Tetragonal Ba3Bi2N7 from first principles

Ba3Bi2N7 was derived from Ba3Bi2O7 (I4/mmm) by replacing O by N.

How was it computed?
Structure relaxed by r2SCAN in the program VASP. Relaxed separately: PBEsol (VASP) and the machine-learned potential MACE-MPA-0.

Computing times, on virtual CPUs of a shared Intel Xeon server
Method | k-points | One run
r2SCAN (VASP) | 8×8×8 | 3.9 min on 8 CPUs
PBEsol (VASP) | 8×8×8 | 3.9 min on 6 CPUs
mBEEF (VASP) | 8×8×8 | 9.5 min on 4 CPUs
MACE-MPA-0 | n/a | under 1 s on 1 CPU
One run is the wall time to compute the 12-atom cell from scratch, at fixed geometry with those k-points, plus any analysis of its bands, orbitals and charges, which differs between methods.

The density of states is a broadened average over interpolated bands, and can be 20% or more from the value at the Fermi level itself.

Where are the atoms?
data_Ba3Bi2N7
_symmetry_space_group_name_H-M 'I4/mmm'
_symmetry_Int_Tables_number 139
_cell_length_a 4.398
_cell_length_b 4.398
_cell_length_c 22.341
_cell_angle_alpha 90
_cell_angle_beta 90
_cell_angle_gamma 90
loop_
_atom_site_label
_atom_site_fract_x
_atom_site_fract_y
_atom_site_fract_z
N1 0 0 0.5
N2 0 0 0.305
N3 0 0.5 0.0952
Ba1 0 0 0
Ba2 0 0 0.1851
Bi1 0 0 0.4011

What does the calculation predict?
Property | Method and value
Formation energy (eV/atom) | r2SCAN gives 0.589, PBEsol gives 0.561, MACE-MPA-0 gives 0.509
Volume per atom (Å³) | r2SCAN gives 18.01, PBEsol gives 17.59, MACE-MPA-0 gives 18.79
Bulk modulus (GPa) | MACE-MPA-0 gives 70
Density of states within 0.4 eV of E_F (states/eV per atom) | r2SCAN gives 1.06, PBEsol gives 1.06

It has no band gap in r2SCAN, and the states at the Fermi level are mainly N p.

What is known of its stability?
At 0 K, MACE-MPA-0 finds it unstable, with imaginary vibration at the zone centre (down to 115i cm⁻¹). In r2SCAN it is unstable against its elements.